Computed properties of ScAuSnS4 (Imma)

ScAuSnS4 was modelled from ScAgSnS4 (Imma) by replacing Ag by Au.

Method
Structure relaxed by PBEsol in our DFT code. Relaxed separately: the hybrid HSE06 (our DFT code) and the machine-learned potential MACE-MPA-0+D3(BJ).

Computing times, on virtual CPUs of a shared AMD EPYC server
Method | k-points | One run
PBEsol (our DFT code) | 5×5×5 | 60 s on 1 CPU
r2SCAN (our DFT code) | 5×5×5 | 57 s on 1 CPU
HSE06 (our DFT code) | 2×2×2 | 59 s on 1 CPU
TPSSh (VASP) | 2×2×2 | not given
MACE-MPA-0+D3(BJ) | n/a | under 1 s on 1 CPU
One run is the wall time to compute the 14-atom cell from scratch, at fixed geometry with those k-points, plus any analysis of its bands, orbitals and charges, which differs between methods. Semilocal runs correct the energies, forces and stresses of HSE06 (our DFT code) and TPSSh (VASP) for a coarse k-mesh, and a single run's time leaves them out.

The formation energy's elemental references include the S8 molecule. The HSE06 k-mesh is coarse, which can put its gap about 0.1 eV off.

Structure
The crystal is orthorhombic (Imma). Its primitive cell in POSCAR format:
ScAuSnS4
1.0
-3.7222 3.783 5.3239
3.7222 -3.783 5.3239
3.7222 3.783 -5.3239
S Sc Au Sn
8 2 2 2
Direct
0.7597 0.2414 0.5183
0.2403 0.7586 0.4817
0.2231 0.2414 0.9817
0.7769 0.7586 0.0183
0.7556 0.2441 0.9884
0.2444 0.7559 0.0116
0.7556 0.7672 0.5116
0.2444 0.2328 0.4884
0 0.5 0
0 0 0.5
0.3854 0.6354 0.75
0.6146 0.3646 0.25
0.5 0 0.5
0 0 0

Sc has 6 S at 2.56 to 2.60 Å; Sn has 6 S at 2.57 to 2.59 Å; Au has 4 S at 2.42 to 2.46 Å.

Properties
Property | PBEsol | HSE06 | MACE-MPA-0+D3(BJ)
Band gap (eV) | 0.00 | 0.72 | n/a
Formation energy (eV/atom) | −0.857 | −0.928 | −0.933
Volume per atom (Å³) | 21.42 | 21.89 | 21.53
Bulk modulus (GPa) | 82 | n/a | 92
Harmonic-mean electron mass (m_e) | n/a | 0.218 | n/a
Harmonic-mean hole mass (m_e) | n/a | 0.43 | n/a

It has no band gap in PBEsol.

Stability
At 0 K, PBEsol finds no imaginary vibration at the zone centre, though r2SCAN in our DFT code finds a vibration that is very soft or unstable.